Relaxed structures: Sr2TiSnO6

In Sr2TiSnO6, every Sn atom was replaced by Zr, Hf or Pb. Each began in the structure of Sr2TiSnO6, and the atoms and the lattice relaxed within its symmetry.

Sr2TiZrO6 (P4/mmm), unstable to distortion according to a learned potential, relaxed in PBE:
{"group": "P4/mmm", "cell": {"a": 4.075, "c": 8.081}, "sites": [["O", "2e", 0, 0.5, 0.5], ["O", "2f", 0, 0.5, 0], ["O", "2g", 0, 0, 0.2618], ["Sr", "2h", 0.5, 0.5, 0.2644], ["Ti", "1b", 0, 0, 0.5], ["Zr", "1a", 0, 0, 0]]}

Sr2TiHfO6 (P4/mmm), unstable to distortion according to a learned potential, relaxed in PBE:
{"group": "P4/mmm", "cell": {"a": 4.064, "c": 8.054}, "sites": [["Hf", "1a", 0, 0, 0], ["O", "2e", 0, 0.5, 0.5], ["O", "2f", 0, 0.5, 0], ["O", "2g", 0, 0, 0.2607], ["Sr", "2h", 0.5, 0.5, 0.2632], ["Ti", "1b", 0, 0, 0.5]]}
